Relaxed structures: Li3AlGa2O6

One point defect at a time was put into Li3AlGa2O6: O vacancy (site 2 of 4); O vacancy (site 3 of 4). The perfect cell has 36 atoms. Its lattice was held, and the atoms relaxed.

Li3AlGa2O6 (Cm), relaxed in r2SCAN+rVV10:
{"group": "Cm", "cell": {"a": 5.306, "b": 9.19, "c": 5.402, "beta": 109.14}, "sites": [["Al", "2a", 0.3299, 0.5, 0.4885], ["Ga", "4b", 0.3239, 0.1669, 0.4726], ["Li", "2a", 0.3469, 0, 0.0174], ["Li", "4b", 0.3352, 0.3369, 0.0171], ["O", "2a", 0.1961, 0, 0.6148], ["O", "2a", 0.2204, 0.5, 0.1597], ["O", "4b", 0.2092, 0.3385, 0.6148], ["O", "4b", 0.2101, 0.1667, 0.1303]]}

A neutral O vacancy (site 2 of 4) in Li3AlGa2O6 (Cm), 36-atom cell, relaxed in HSE06:
35
Lattice="-3.0717 -3.5475 -5.1701 1.5364 4.4339 -5.1701 6.1442 -3.5473 -5.1707" pbc="T T T"
O 4.568 -2.7 -13.508
Al 3.057 -3.547 -12.881
Ga 4.575 -0.873 -12.826
Ga 1.543 -0.89 -12.417
O 3.064 -3.543 -11.194
O 4.587 -0.885 -11.067
Li 4.571 -4.433 -10.465
Li 3.302 -1.952 -10.368
O 1.611 -4.334 -8.385
O 0.047 -1.791 -8.351
O 3.027 -1.795 -8.361
O 4.655 0.782 -8.378
O 4.647 -4.463 -8.336
O 6.156 -1.726 -8.339
O 1.532 0.946 -8.346
Al 1.544 -2.676 -7.713
Ga 3.108 0.017 -7.65
Al 1.539 2.68 -7.691
Ga -1.542 -2.701 -7.637
Ga 4.615 -2.663 -7.631
Ga -0.004 0.005 -7.61
O 1.534 -2.668 -6.029
O 1.545 2.664 -6.005
O -1.529 -2.681 -5.88
O 4.612 -2.659 -5.888
O 0.003 0 -5.863
O 3.081 0.015 -5.896
Li 3.057 -3.517 -5.259
Li 1.565 -0.926 -5.261
Li 4.626 -0.884 -5.257
Li 0.011 1.806 -5.293
Li 0.044 -3.251 -5.192
Li 2.801 1.653 -5.186
O 1.418 -0.881 -3.196
Li -0.014 -0.025 -0.108

A neutral O vacancy (site 2 of 4) in Li3AlGa2O6 (Cm), 36-atom cell, relaxed in PBEsol:
35
Lattice="-3.0692 -3.5465 -5.1698 1.5368 4.4313 -5.1698 6.144 -3.5472 -5.1726" pbc="T T T"
O 4.571 -2.699 -13.529
Al 3.059 -3.546 -12.884
Ga 4.576 -0.874 -12.822
Ga 1.546 -0.891 -12.425
O 3.063 -3.543 -11.188
O 4.587 -0.882 -11.058
Li 4.568 -4.433 -10.453
Li 3.291 -1.946 -10.363
O 4.646 -4.463 -8.361
O 1.604 -4.341 -8.403
O 0.048 -1.789 -8.367
O 3.027 -1.794 -8.377
O 6.156 -1.727 -8.363
O 4.653 0.791 -8.397
O 1.533 0.941 -8.362
Al 1.544 -2.678 -7.712
Al 1.542 2.677 -7.695
Ga -1.539 -2.702 -7.634
Ga 4.616 -2.664 -7.63
Ga -0.003 0.004 -7.599
Ga 3.111 0.018 -7.643
O 1.535 -2.672 -6.019
O 1.546 2.665 -6
O -1.528 -2.684 -5.872
O 4.612 -2.66 -5.881
O 3.087 0.017 -5.884
O 0.005 -0.003 -5.846
Li 3.053 -3.514 -5.254
Li 1.569 -0.93 -5.252
Li 4.63 -0.885 -5.252
Li 0.015 1.806 -5.28
Li 0.046 -3.277 -5.189
Li 2.814 1.665 -5.181
O 1.429 -0.885 -3.216
Li -0.012 -0.027 -0.098

A neutral O vacancy (site 2 of 4) in Li3AlGa2O6 (Cm), 36-atom cell, relaxed in r2SCAN:
35
Lattice="-3.0694 -3.5458 -5.1389 1.536 4.4311 -5.1389 6.1418 -3.5459 -5.1404" pbc="T T T"
O 4.567 -2.698 -13.439
Al 3.057 -3.545 -12.81
Ga 4.576 -0.873 -12.751
Ga 1.543 -0.89 -12.346
O 3.064 -3.545 -11.121
O 4.589 -0.882 -10.991
Li 4.568 -4.431 -10.387
Li 3.279 -1.938 -10.309
O 4.646 -4.462 -8.303
O 1.598 -4.341 -8.338
O 0.049 -1.789 -8.311
O 3.023 -1.794 -8.322
O 6.154 -1.724 -8.305
O 4.652 0.796 -8.332
O 1.532 0.943 -8.306
Al 1.542 -2.676 -7.671
Al 1.54 2.676 -7.656
Ga -1.539 -2.699 -7.597
Ga 4.614 -2.662 -7.592
Ga -0.003 0.005 -7.561
Ga 3.107 0.017 -7.604
O 1.535 -2.666 -5.985
O 1.541 2.663 -5.967
O -1.529 -2.679 -5.839
O 4.611 -2.659 -5.848
O 0.005 -0.002 -5.812
O 3.082 0.014 -5.85
Li 3.054 -3.51 -5.219
Li 0.044 -3.286 -5.166
Li 1.567 -0.929 -5.216
Li 4.625 -0.886 -5.217
Li 2.824 1.67 -5.159
Li 0.015 1.804 -5.246
O 1.432 -0.888 -3.184
Li -0.013 -0.026 -0.097

A neutral O vacancy (site 2 of 4) in Li3AlGa2O6 (Cm), 36-atom cell, relaxed in r2SCAN+rVV10:
35
Lattice="-3.0623 -3.5379 -5.103 1.5328 4.4209 -5.103 6.1285 -3.5383 -5.1051" pbc="T T T"
O 4.559 -2.692 -13.353
Al 3.052 -3.536 -12.726
Ga 4.567 -0.873 -12.664
Ga 1.54 -0.889 -12.258
O 3.057 -3.539 -11.038
O 4.581 -0.878 -10.906
Li 4.558 -4.422 -10.309
Li 3.259 -1.926 -10.24
O 4.635 -4.452 -8.256
O 1.586 -4.337 -8.283
O 0.049 -1.783 -8.26
O 3.016 -1.79 -8.272
O 6.14 -1.719 -8.257
O 4.642 0.805 -8.277
O 1.529 0.937 -8.256
Al 1.537 -2.671 -7.622
Ga 3.099 0.016 -7.554
Al 1.537 2.669 -7.609
Ga -1.535 -2.692 -7.549
Ga 4.604 -2.656 -7.545
Ga -0.002 0.004 -7.507
O 1.532 -2.66 -5.937
O 1.536 2.658 -5.922
O -1.526 -2.673 -5.792
O 4.601 -2.653 -5.802
O 0.006 -0.002 -5.76
O 3.076 0.014 -5.801
Li 3.047 -3.499 -5.178
Li 1.567 -0.929 -5.173
Li 4.614 -0.886 -5.177
Li 0.016 1.8 -5.203
Li 0.044 -3.297 -5.133
Li 2.83 1.676 -5.125
O 1.438 -0.891 -3.165
Li -0.012 -0.027 -0.092

A neutral O vacancy (site 3 of 4) in Li3AlGa2O6 (Cm), 36-atom cell, relaxed in HSE06:
35
Lattice="-3.0717 -3.5475 -5.1701 1.5364 4.4339 -5.1701 6.1442 -3.5473 -5.1707" pbc="T T T"
O 4.554 -2.706 -13.501
Al 3.074 -3.561 -12.85
Ga 1.691 -0.833 -12.822
Ga 4.451 -0.835 -12.823
O 3.073 -3.561 -11.168
O 1.534 -0.904 -11.073
O 4.612 -0.91 -11.075
Li 3.071 -1.813 -10.464
Li 4.584 -4.43 -10.436
O 4.627 -4.462 -8.324
O 0.051 -1.785 -8.304
O 3.015 -1.79 -8.304
O 6.145 -1.737 -8.316
O 4.66 0.843 -8.328
O 1.538 0.95 -8.316
Al 1.532 2.675 -7.679
Ga -1.533 -2.684 -7.601
Ga 4.605 -2.685 -7.61
Al 1.531 -2.541 -7.607
Ga -0.021 0.051 -7.594
Ga 3.087 0.052 -7.597
O 1.538 -2.705 -5.954
O 1.535 2.662 -6.002
O -1.532 -2.667 -5.855
O 4.603 -2.663 -5.86
O 0.017 -0.02 -5.851
O 3.07 -0.02 -5.847
Li 4.643 -0.885 -5.376
Li 0.008 -3.565 -5.268
Li 3.065 -3.574 -5.265
Li 0.031 1.789 -5.295
Li 3.044 1.798 -5.299
Li 1.539 -0.924 -5.228
O 1.511 -0.92 -3.152
Li 0 -0.04 -0.098

A neutral O vacancy (site 3 of 4) in Li3AlGa2O6 (Cm), 36-atom cell, relaxed in PBEsol:
35
Lattice="-3.0692 -3.5465 -5.1698 1.5368 4.4313 -5.1698 6.144 -3.5472 -5.1726" pbc="T T T"
O 4.557 -2.704 -13.526
Al 3.076 -3.559 -12.852
Ga 1.7 -0.827 -12.825
Ga 4.447 -0.829 -12.829
O 3.075 -3.559 -11.16
O 1.534 -0.909 -11.071
O 4.617 -0.914 -11.076
Li 3.076 -1.814 -10.453
Li 4.582 -4.427 -10.426
O 4.657 0.844 -8.351
O 4.628 -4.458 -8.349
O 0.05 -1.784 -8.332
O 3.019 -1.788 -8.329
O 6.144 -1.738 -8.34
O 1.541 0.947 -8.339
Al 1.533 2.674 -7.68
Ga -1.531 -2.683 -7.598
Ga 4.606 -2.684 -7.603
Al 1.532 -2.548 -7.616
Ga -0.02 0.052 -7.59
Ga 3.089 0.052 -7.587
O 1.539 -2.708 -5.951
O 1.535 2.659 -5.994
O -1.528 -2.666 -5.846
O 4.603 -2.666 -5.846
O 0.02 -0.025 -5.842
O 3.071 -0.023 -5.832
Li 4.648 -0.886 -5.356
Li 0.012 -3.568 -5.258
Li 3.061 -3.575 -5.256
Li 0.035 1.784 -5.282
Li 3.039 1.797 -5.284
Li 1.541 -0.933 -5.221
O 1.511 -0.918 -3.174
Li 0.003 -0.044 -0.087

A neutral O vacancy (site 3 of 4) in Li3AlGa2O6 (Cm), 36-atom cell, relaxed in r2SCAN:
35
Lattice="-3.0694 -3.5458 -5.1389 1.536 4.4311 -5.1389 6.1418 -3.5459 -5.1404" pbc="T T T"
O 4.552 -2.706 -13.435
Al 3.074 -3.56 -12.779
Ga 1.701 -0.827 -12.755
Ga 4.441 -0.829 -12.758
O 3.072 -3.56 -11.095
O 1.534 -0.907 -11.005
O 4.613 -0.912 -11.009
Li 4.581 -4.427 -10.36
Li 3.073 -1.813 -10.387
O 4.627 -4.459 -8.29
O 0.05 -1.782 -8.273
O 3.016 -1.787 -8.27
O 6.142 -1.736 -8.283
O 4.658 0.842 -8.292
O 1.539 0.949 -8.28
Ga -1.532 -2.683 -7.561
Ga 4.604 -2.684 -7.568
Al 1.531 -2.54 -7.574
Ga -0.022 0.054 -7.552
Ga 3.088 0.054 -7.55
Al 1.532 2.673 -7.639
O 1.535 2.659 -5.959
O 1.538 -2.705 -5.918
O -1.529 -2.666 -5.813
O 4.601 -2.665 -5.816
O 0.019 -0.023 -5.807
O 3.07 -0.021 -5.799
Li 4.644 -0.888 -5.322
Li 3.04 1.799 -5.25
Li 0.01 -3.566 -5.224
Li 3.061 -3.574 -5.223
Li 1.54 -0.929 -5.187
Li 0.033 1.786 -5.249
O 1.51 -0.92 -3.146
Li 0.002 -0.043 -0.085

A neutral O vacancy (site 3 of 4) in Li3AlGa2O6 (Cm), 36-atom cell, relaxed in r2SCAN+rVV10:
35
Lattice="-3.0623 -3.5379 -5.103 1.5328 4.4209 -5.103 6.1285 -3.5383 -5.1051" pbc="T T T"
O 4.543 -2.697 -13.348
Al 3.067 -3.55 -12.693
O 3.065 -3.553 -11.008
O 1.532 -0.905 -10.925
O 4.603 -0.909 -10.929
Li 4.571 -4.417 -10.283
Li 3.068 -1.807 -10.309
O 4.617 -4.449 -8.239
O 0.049 -1.777 -8.227
O 3.012 -1.782 -8.223
O 6.129 -1.731 -8.233
O 4.647 0.843 -8.241
O 1.537 0.944 -8.23
Ga 0.164 -5.244 -7.572
Ga 2.9 -5.245 -7.575
Al 1.529 2.665 -7.591
Ga -1.528 -2.676 -7.514
Ga 4.595 -2.677 -7.517
Al 1.528 -2.547 -7.538
Ga -0.02 0.051 -7.502
Ga 3.082 0.051 -7.497
O 1.534 -2.7 -5.88
O 1.531 2.652 -5.911
O -1.526 -2.66 -5.766
O 4.591 -2.659 -5.765
O 0.018 -0.023 -5.758
O 3.065 -0.022 -5.746
Li 4.635 -0.886 -5.268
Li 0.013 -3.559 -5.184
Li 3.051 -3.566 -5.183
Li 1.536 -0.932 -5.151
Li 0.032 1.782 -5.206
Li 3.034 1.796 -5.207
O 1.507 -0.919 -3.133
Li 0.003 -0.043 -0.078
